Relaxed structures: MgCdSTe

In MgCdSTe, one S atom in 8 was replaced by P, Cl or As. All runs used one cell of 32 atoms, in which the atoms and the lattice relaxed.

MgCdSTe (I212121), relaxed in r2SCAN:
{"group": "I2_12_12_1", "cell": {"a": 6.147, "b": 6.155, "c": 12.194}, "sites": [["Cd", "4c", 0, 0.25, 0.1359], ["Mg", "4c", 0, 0.25, 0.6466], ["S", "4a", 0.2409, 0.5, 0.75], ["Te", "4b", 0.25, 0.0158, 0.5]]}

MgCdSTe (I212121), relaxed in PBEsol:
{"group": "I2_12_12_1", "cell": {"a": 6.097, "b": 6.115, "c": 12.128}, "sites": [["Cd", "4c", 0, 0.25, 0.1355], ["Mg", "4c", 0, 0.25, 0.6473], ["S", "4a", 0.2453, 0.5, 0.75], ["Te", "4b", 0.25, 0.0148, 0.5]]}

MgCdSTe (I212121), relaxed in r2SCAN+D3(BJ):
{"group": "I2_12_12_1", "cell": {"a": 6.115, "b": 6.124, "c": 12.111}, "sites": [["Cd", "4c", 0, 0.25, 0.136], ["Mg", "4c", 0, 0.25, 0.6468], ["S", "4a", 0.2409, 0.5, 0.75], ["Te", "4b", 0.25, 0.0163, 0.5]]}

P substituting for S in MgCdSTe (I212121), 1 in 8, relaxed in r2SCAN:
32
Lattice="6.1011 6.0894 -0.0151 -6.1011 6.0894 0.0151 -0.03 6.0894 12.4479" pbc="T T T"
S 4.576 6.135 -0.011
P -1.525 6.172 0.004
S 1.552 9.095 0.016
Mg 0.001 1.529 1.279
Mg 0.022 7.652 1.318
Cd 3.029 4.552 1.387
Cd -2.973 4.667 1.371
Te -1.474 3.011 3.126
Te 1.435 6.073 3.119
Te -1.449 9.156 3.137
Te 1.389 12.142 3.124
Cd -3.085 7.609 4.785
Cd 3.042 7.579 4.834
Mg -0.009 4.539 4.913
Mg -0.033 10.657 4.974
S -1.539 6.024 6.176
S -4.591 9.172 6.235
S 1.51 9.174 6.22
S -1.542 12.113 6.28
Mg -3.071 10.628 7.543
Mg 3.053 10.657 7.466
Cd -0.021 7.579 7.606
Cd 0.004 13.698 7.67
Te -1.607 9.101 9.33
Te 4.469 9.156 9.304
Te 1.632 12.142 9.316
Te -4.516 12.163 9.336
Cd -0.108 10.756 11.084
Mg -3.102 13.741 11.137
Cd -0.008 16.731 11.054
Mg 3.02 13.708 11.161
S 1.469 9.095 12.424

P substituting for S in MgCdSTe (I212121), 1 in 8, relaxed in PBEsol:
32
Lattice="6.0531 6.0324 -0.019 -6.0531 6.0324 0.019 -0.0378 6.0324 12.4036" pbc="T T T"
P -1.513 6.088 0.005
S 4.54 6.059 -0.014
S 1.537 9.042 0.016
Mg 0.005 1.521 1.268
Mg 0.014 7.585 1.301
Cd 3.008 4.518 1.385
Cd -2.957 4.621 1.383
Te -1.477 2.978 3.115
Te 1.422 6.017 3.101
Te -1.447 9.071 3.127
Te 1.374 12.02 3.113
Cd -3.067 7.535 4.761
Cd 3.011 7.502 4.811
Mg -0.011 4.491 4.898
Mg -0.043 10.557 4.973
S -1.527 5.993 6.147
S -4.559 9.056 6.216
S 1.494 9.06 6.197
S -1.538 12.026 6.266
Mg 3.031 10.557 7.421
Mg -3.053 10.523 7.515
Cd -0.022 7.502 7.583
Cd 0.003 13.568 7.652
Te -1.588 9.01 9.299
Te 4.435 9.071 9.267
Te -4.486 12.049 9.312
Te 1.615 12.02 9.281
Cd -0.108 10.654 11.03
Cd -0.019 16.583 11.01
Mg -3.079 13.618 11.112
Mg 2.984 13.585 11.126
S 1.452 9.042 12.378

P substituting for S in MgCdSTe (I212121), 1 in 8, relaxed in r2SCAN+D3(BJ):
32
Lattice="6.0654 6.0507 -0.017 -6.0654 6.0507 0.017 -0.0338 6.0507 12.3826" pbc="T T T"
P -1.516 6.136 0.004
S 4.549 6.096 -0.013
S 1.545 9.04 0.019
Mg 0.001 1.521 1.27
Mg 0.021 7.606 1.311
Cd 3.01 4.525 1.374
Cd -2.955 4.64 1.369
Te -1.466 2.989 3.109
Te 1.422 6.032 3.101
Te -1.44 9.1 3.121
Te 1.372 12.062 3.107
Cd 3.021 7.528 4.809
Cd -3.07 7.56 4.758
Mg -0.011 4.507 4.887
Mg -0.036 10.589 4.954
S -1.531 5.986 6.14
S -4.566 9.111 6.204
S 1.499 9.114 6.187
S -1.535 12.036 6.251
Mg 3.035 10.589 7.421
Mg -3.056 10.558 7.504
Cd -0.022 7.528 7.565
Cd 0.003 13.611 7.633
Te -1.601 9.039 9.282
Te 4.439 9.1 9.253
Te -4.488 12.083 9.29
Te 1.627 12.062 9.267
Cd -0.111 10.691 11.022
Cd -0.011 16.626 11
Mg 2.998 13.622 11.104
Mg -3.088 13.656 11.08
S 1.454 9.04 12.355

Cl substituting for S in MgCdSTe (I212121), 1 in 8, relaxed in r2SCAN:
32
Lattice="6.2173 6.2325 0.0003 -6.2173 6.2325 -0.0003 0.0003 6.2325 12.1555" pbc="T T T"
S 4.663 6.309 0
Cl -1.554 6.49 0
S 1.619 3.007 0.067
Mg -0.008 1.538 1.246
Mg 0.017 7.862 1.311
Cd 3.141 4.718 1.399
Cd -3.402 4.39 1.596
Te 1.453 6.25 3.026
Te -1.444 3.097 3.05
Te -1.469 9.374 3.065
Te 1.456 12.513 3.081
Cd 3.1 7.787 4.736
Mg 0.01 4.69 4.828
Cd -3.08 7.808 4.762
Mg -0.004 10.925 4.855
S -1.537 6.162 6.072
S -4.663 9.436 6.078
S 1.554 9.431 6.078
S -1.572 12.395 6.083
Mg -3.118 10.922 7.327
Mg 3.113 10.925 7.301
Cd 0.009 7.787 7.419
Cd -0.028 14.04 7.393
Te -1.664 9.329 9.105
Te 4.578 9.374 9.09
Te -4.562 12.482 9.129
Te 1.653 12.513 9.075
Cd 0.294 10.622 10.56
Mg -3.125 14.094 10.844
Cd -0.032 17.183 10.756
Mg 3.117 14.003 10.91
S 1.49 15.472 12.088

Cl substituting for S in MgCdSTe (I212121), 1 in 8, relaxed in PBEsol:
32
Lattice="6.1856 6.1738 0.0006 -6.1856 6.1738 -0.0006 0.0009 6.1738 12.08" pbc="T T T"
S 4.639 6.213 0
Cl -1.546 6.358 0
S 1.61 3.013 0.07
Mg -0.014 1.527 1.217
Mg 0.012 7.774 1.279
Cd 3.128 4.672 1.405
Cd -3.404 4.347 1.612
Te -1.439 3.075 3.029
Te 1.453 6.191 3.009
Te -1.46 9.28 3.043
Te 1.443 12.411 3.068
Cd -3.058 7.735 4.725
Cd 3.084 7.721 4.691
Mg 0.012 4.65 4.815
Mg -0.004 10.821 4.836
S -1.526 6.138 6.042
S -4.639 9.313 6.04
S 1.547 9.313 6.04
S -1.566 12.312 6.037
Mg 3.098 10.821 7.244
Mg -3.104 10.824 7.264
Cd 0.01 7.721 7.389
Cd -0.034 13.909 7.355
Te 4.554 9.28 9.037
Te 1.65 12.411 9.013
Te -1.653 9.249 9.051
Te -4.545 12.365 9.07
Cd 0.312 10.521 10.468
Cd -0.034 17.019 10.676
Mg -3.104 13.948 10.8
Mg 3.108 13.874 10.863
S 1.483 15.36 12.01

Cl substituting for S in MgCdSTe (I212121), 1 in 8, relaxed in r2SCAN+D3(BJ):
32
Lattice="6.1835 6.1948 0.0034 -6.1835 6.1948 -0.0034 0.0064 6.1948 12.056" pbc="T T T"
S 4.638 6.269 0.003
Cl -1.546 6.422 -0.001
S 1.608 2.993 0.076
Mg -0.007 1.528 1.239
Mg 0.024 7.811 1.294
Cd 3.125 4.687 1.39
Cd -3.338 4.403 1.526
Te -1.435 3.087 3.02
Te 1.443 6.21 3.005
Te -1.456 9.312 3.039
Te 1.455 12.43 3.049
Cd 3.088 7.744 4.694
Cd -3.063 7.753 4.722
Mg 0.01 4.657 4.794
Mg 0.004 10.855 4.811
S -1.527 6.124 6.029
S -4.634 9.374 6.025
S 1.549 9.369 6.029
S -1.558 12.319 6.025
Mg 3.094 10.855 7.247
Mg -3.095 10.852 7.26
Cd -0.022 13.948 7.333
Cd 0.01 7.744 7.364
Te -1.651 9.282 9.035
Te 4.554 9.312 9.019
Te -4.528 12.405 9.049
Te 1.643 12.43 9.009
Cd 0.253 10.598 10.529
Cd -0.027 17.077 10.667
Mg 3.105 13.918 10.819
Mg -3.109 14.006 10.76
S 1.49 15.382 11.982

As substituting for S in MgCdSTe (I212121), 1 in 8, spin-polarized, relaxed in r2SCAN:
32
Lattice="6.2124 6.2122 -0.0222 -6.2124 6.2122 0.0222 -0.0466 6.2122 12.0679" pbc="T T T"
As -1.553 6.232 0.006
S 4.659 6.274 -0.017
S 1.543 3.056 0.087
Mg 0.087 7.899 1.242
Mg -0.023 1.544 1.296
Cd -3.172 4.626 1.314
Cd 3.12 4.701 1.395
Te -1.521 3.098 3.03
Te 1.421 6.221 3.007
Te -1.481 9.314 3.041
Te 1.431 12.381 3.032
Cd -3.142 7.748 4.666
Cd 3.08 7.751 4.669
Mg -0.027 4.64 4.775
Mg -0.033 10.867 4.82
S -1.565 6.144 6.02
S 1.53 9.362 6.028
S -4.683 9.367 6.051
S -1.588 12.357 6.059
Mg 3.093 10.867 7.237
Mg -3.125 10.852 7.304
Cd -0.021 7.751 7.388
Cd -0.011 13.96 7.413
Te -1.632 9.31 9.049
Te 4.541 9.314 9.016
Te 1.628 12.381 9.025
Te -4.574 12.433 9.072
Cd -0.06 17.125 10.661
Cd 0.019 10.838 10.765
Mg 3.083 13.969 10.761
Mg -3.24 14.112 10.837
S 1.516 15.481 11.97

As substituting for S in MgCdSTe (I212121), 1 in 8, spin-polarized, relaxed in PBEsol:
32
Lattice="6.1398 6.1576 -0.046 -6.1398 6.1576 0.046 -0.0922 6.1576 12.0627" pbc="T T T"
As -1.535 6.138 0.011
S 4.605 6.195 -0.034
S 1.525 3.063 0.062
Mg 0.04 7.857 1.23
Mg -0.015 1.54 1.278
Cd -3.125 4.614 1.365
Cd 3.069 4.672 1.374
Te 1.368 6.159 2.972
Te 4.608 9.194 2.993
Te 1.385 12.259 3.042
Te -1.5 9.244 3.056
Cd 3.001 7.665 4.648
Cd -3.129 7.678 4.668
Mg -0.045 4.587 4.767
Mg -0.071 10.776 4.848
S -1.552 6.114 6.006
S 1.489 9.246 6.02
S -4.651 9.251 6.066
S -1.61 12.271 6.079
Mg 3.048 10.776 7.192
Mg -3.117 10.744 7.319
Cd -0.024 7.665 7.392
Cd -0.033 13.836 7.418
Te -1.63 9.194 9.046
Te 4.478 9.244 8.984
Te 1.593 12.259 8.998
Te -4.53 12.316 9.114
Cd -0.037 10.771 10.72
Cd -0.092 16.987 10.665
Mg 2.993 13.855 10.762
Mg -3.202 14.015 10.856
S 1.452 15.379 11.978

As substituting for S in MgCdSTe (I212121), 1 in 8, spin-polarized, relaxed in r2SCAN+D3(BJ):
32
Lattice="6.1819 6.1827 -0.0262 -6.1819 6.1827 0.0262 -0.0544 6.1827 11.9722" pbc="T T T"
As -1.545 6.204 0.007
S 4.636 6.245 -0.02
S 1.535 3.044 0.091
Mg 0.082 7.866 1.224
Mg -0.025 1.539 1.284
Cd -3.156 4.607 1.308
Cd 3.104 4.684 1.383
Te -1.517 3.08 3.008
Te 1.402 6.191 2.979
Te -1.475 9.268 3.018
Te 1.416 12.318 3.009
Cd -3.131 7.71 4.632
Cd 3.056 7.711 4.631
Mg -0.031 4.616 4.739
Mg -0.04 10.815 4.788
S -1.559 6.115 5.972
S -4.664 9.321 6.006
S 1.518 9.316 5.98
S -1.586 12.297 6.013
Mg -3.115 10.799 7.246
Mg 3.076 10.815 7.171
Cd -0.02 7.711 7.328
Cd -0.015 13.892 7.353
Te 4.512 9.268 8.941
Te -1.629 9.262 8.977
Te 1.621 12.318 8.951
Te -4.547 12.374 9.007
Cd -0.067 17.049 10.576
Cd 0.011 10.79 10.677
Mg 3.061 13.904 10.676
Mg -3.228 14.048 10.762
S 1.502 15.409 11.868
